Relaxed structures: HfMoCo4

One point defect at a time was put into HfMoCo4: Co vacancy; Mo-on-Co antisite; Co-on-Mo antisite. The perfect cell has 24 atoms. Its lattice was held, and the atoms relaxed.

A neutral Co vacancy in HfMoCo4 (F-43m), 24-atom cell, relaxed in PBEsol (VASP):
{"group": "R3m", "cell": {"a": 9.394, "c": 11.506}, "sites": [["Co", "9b", 0.0152, 0.5076, 0.6252], ["Co", "9b", 0.0816, 0.1631, 0.7869], ["Co", "9b", 0.1646, 0.0823, 0.4511], ["Co", "18c", 0.0007, 0.2533, 0.1302], ["Hf", "3a", 0, 0, 0.2378], ["Hf", "9b", 0.014, 0.507, 0.255], ["Mo", "3a", 0, 0, 0.9851], ["Mo", "9b", 0.0153, 0.5076, 0.0057]]}

A neutral Mo-on-Co antisite in HfMoCo4 (F-43m), 24-atom cell, spin-polarized, relaxed in PBEsol (VASP):
{"group": "R3m", "cell": {"a": 9.394, "c": 11.506}, "sites": [["Co", "9b", 0.0856, 0.1712, 0.7952], ["Co", "9b", 0.169, 0.338, 0.9594], ["Co", "9b", 0.1702, 0.0851, 0.461], ["Co", "18c", 0.0854, 0.4184, 0.7911], ["Hf", "3a", 0, 0, 0.2565], ["Hf", "9b", 0.1733, 0.3465, 0.5785], ["Mo", "3a", 0, 0, 0.0101], ["Mo", "3a", 0, 0, 0.6287], ["Mo", "9b", 0.0056, 0.5028, 0.9919]]}

A neutral Co-on-Mo antisite in HfMoCo4 (F-43m), 24-atom cell, spin-polarized, relaxed in PBEsol (VASP):
{"group": "P-43m", "cell": {"a": 6.643}, "sites": [["Co", "1a", 0, 0, 0], ["Co", "4e", 0.3767, 0.3767, 0.6233], ["Co", "12i", 0.1272, 0.1272, 0.623], ["Hf", "4e", 0.2398, 0.2398, 0.2398], ["Mo", "3c", 0, 0.5, 0.5]]}
